Relaxed structures: CaPtGa

One point defect at a time was put into CaPtGa: Ca vacancy; Pt-on-Ga antisite. The perfect cell has 36 atoms. Its lattice was held, and the atoms relaxed.

CaPtGa (P-6m2), relaxed in r2SCAN+SOC:
{"group": "P-6m2", "cell": {"a": 4.277, "c": 4.068}, "sites": [["Ca", "1a", 0, 0, 0], ["Ga", "1f", "2/3", "1/3", 0.5], ["Pt", "1d", "1/3", "2/3", 0.5]]}

A neutral Ca vacancy in CaPtGa (P-6m2), 36-atom cell, relaxed in r2SCAN:
{"group": "R32", "cell": {"a": 14.828, "c": 12.215}, "sites": [["Ca", "6c", 0, 0, 0.3151], ["Ca", "9d", 0, 0.5055, 0], ["Ca", "18f", 0.0202, 0.5074, 0.3412], ["Ga", "9e", 0, 0.3284, 0.5], ["Ga", "9e", 0, 0.8325, 0.5], ["Ga", "18f", 0.0003, 0.8383, 0.1236], ["Pt", "9e", 0, 0.1624, 0.5], ["Pt", "9e", 0, 0.6639, 0.5], ["Pt", "18f", 0.0007, 0.1712, 0.1444]]}

A neutral Ca vacancy in CaPtGa (P-6m2), 36-atom cell, relaxed in PBEsol:
{"group": "R32", "cell": {"a": 14.883, "c": 11.686}, "sites": [["Ca", "6c", 0, 0, 0.3124], ["Ca", "9d", 0, 0.5047, 0], ["Ca", "18f", 0.023, 0.511, 0.3421], ["Ga", "9e", 0, 0.3316, 0.5], ["Ga", "9e", 0, 0.8356, 0.5], ["Ga", "18f", 0.0015, 0.8371, 0.125], ["Pt", "9e", 0, 0.165, 0.5], ["Pt", "9e", 0, 0.6671, 0.5], ["Pt", "18f", 0.0007, 0.1706, 0.8678]]}

A neutral Ca vacancy in CaPtGa (P-6m2), 36-atom cell, relaxed in r2SCAN+SOC:
{"group": "R32", "cell": {"a": 14.815, "c": 12.203}, "sites": [["Ca", "6c", 0, 0, 0.3153], ["Ca", "9d", 0, 0.5048, 0], ["Ca", "18f", 0.0204, 0.5081, 0.3411], ["Ga", "9e", 0, 0.3296, 0.5], ["Ga", "9e", 0, 0.8334, 0.5], ["Ga", "18f", 0.0006, 0.8376, 0.1268], ["Pt", "9e", 0, 0.1634, 0.5], ["Pt", "9e", 0, 0.6648, 0.5], ["Pt", "18f", 0.0003, 0.1706, 0.1406]]}

A neutral Pt-on-Ga antisite in CaPtGa (P-6m2), 36-atom cell, relaxed in r2SCAN:
{"group": "R32", "cell": {"a": 14.828, "c": 12.215}, "sites": [["Ca", "9e", 0, 0.1721, 0.5], ["Ca", "9e", 0, 0.6683, 0.5], ["Ca", "18f", 0.0026, 0.16, 0.1632], ["Ga", "6c", 0, 0, 0.3478], ["Ga", "9d", 0, 0.4992, 0], ["Ga", "18f", 0.003, 0.5008, 0.3403], ["Pt", "3a", 0, 0, 0], ["Pt", "9d", 0, 0.3329, 0], ["Pt", "9d", 0, 0.8236, 0], ["Pt", "18f", 0.0015, 0.835, 0.3362]]}

A neutral Pt-on-Ga antisite in CaPtGa (P-6m2), 36-atom cell, relaxed in PBEsol:
{"group": "R32", "cell": {"a": 14.883, "c": 11.686}, "sites": [["Ca", "9e", 0, 0.175, 0.5], ["Ca", "9e", 0, 0.6682, 0.5], ["Ca", "18f", 0.0032, 0.1585, 0.1649], ["Ga", "6c", 0, 0, 0.3561], ["Ga", "9d", 0, 0.4999, 0], ["Ga", "18f", 0.0022, 0.4999, 0.3424], ["Pt", "3a", 0, 0, 0], ["Pt", "9d", 0, 0.3336, 0], ["Pt", "9d", 0, 0.8241, 0], ["Pt", "18f", 0.0007, 0.8343, 0.3399]]}

A neutral Pt-on-Ga antisite in CaPtGa (P-6m2), 36-atom cell, relaxed in r2SCAN+SOC:
{"group": "R32", "cell": {"a": 14.815, "c": 12.203}, "sites": [["Ca", "9d", 0, 0.1715, 0], ["Ca", "9d", 0, 0.6677, 0], ["Ca", "18f", 0.0019, 0.1602, 0.6637], ["Ga", "6c", 0, 0, 0.1541], ["Ga", "9e", 0, 0.499, 0.5], ["Ga", "18f", 0.0028, 0.501, 0.8387], ["Pt", "3b", 0, 0, 0.5], ["Pt", "9e", 0, 0.3326, 0.5], ["Pt", "9e", 0, 0.8247, 0.5], ["Pt", "18f", 0.0015, 0.8349, 0.8368]]}
